Relaxed structures: GeSi5N8

One point defect at a time was put into GeSi5N8: N vacancy (site 8 of 8); Ge-on-Si antisite (site 2 of 5). The perfect cell has 28 atoms. Its lattice was held, and the atoms relaxed.

A neutral N vacancy (site 8 of 8) in GeSi5N8 (Pm), 28-atom cell, spin-polarized, relaxed in LDA (VASP):
27
Lattice="0 -5.8491 0 7.676 0 0.0133 -3.8265 2.9245 6.6123" pbc="T T T"
N 5.241 -2.925 0.186
Si 5.235 -4.392 1.08
Si 5.235 -1.458 1.08
Si 2.213 -4.386 1.525
Si 2.213 -1.463 1.525
N 1.38 -2.925 1.99
N 1.379 0 1.988
N 3.834 -4.402 2.121
N 3.834 -1.447 2.121
N -1.04 -4.39 2.162
N -1.04 -1.459 2.162
Si -0.216 -2.925 2.709
Si -0.231 0 2.681
Ge 4.069 -1.462 3.93
Ge 4.069 1.462 3.93
N 0.01 0 4.396
N 0.021 -2.925 4.46
N 4.96 -2.925 4.457
N 4.954 0 4.479
N 2.41 -1.486 4.707
N 2.41 1.486 4.707
Si 1.593 0 5.094
Si 1.578 -2.925 5.276
Si -1.361 -2.925 5.481
Si -1.337 0 5.474
N -1.395 -1.463 6.417
N -1.395 1.463 6.417

A neutral Ge-on-Si antisite (site 2 of 5) in GeSi5N8 (Pm), 28-atom cell, relaxed in LDA (VASP):
28
Lattice="0 -5.8491 0 7.676 0 0.0133 -3.8265 2.9245 6.6123" pbc="T T T"
N 5.28 -2.921 0.194
N 5.28 -0.004 0.194
Si 5.266 -4.387 1.132
Si 5.22 -1.462 1.139
Si 2.207 -1.462 1.524
Ge 2.213 -4.387 1.561
N 1.324 -2.861 1.986
N 1.324 -0.063 1.986
N 3.815 -1.462 2.144
N -1.027 -4.387 2.178
N 3.912 -4.387 2.183
N -1.092 -1.462 2.212
Si -0.253 -2.913 2.696
Si -0.253 -0.011 2.696
Ge 4.077 -1.462 3.943
Ge 4.094 1.462 3.974
N 0.005 -2.932 4.402
N 0.005 0.008 4.402
N 4.942 -2.919 4.527
N 4.942 -0.006 4.527
N 2.39 -1.462 4.636
N 2.383 1.462 4.605
Si 1.59 -2.925 5.075
Si 1.59 0 5.075
Si -1.327 -2.928 5.483
Si -1.327 0.003 5.483
N -1.327 -1.462 6.379
N -1.358 1.462 6.422
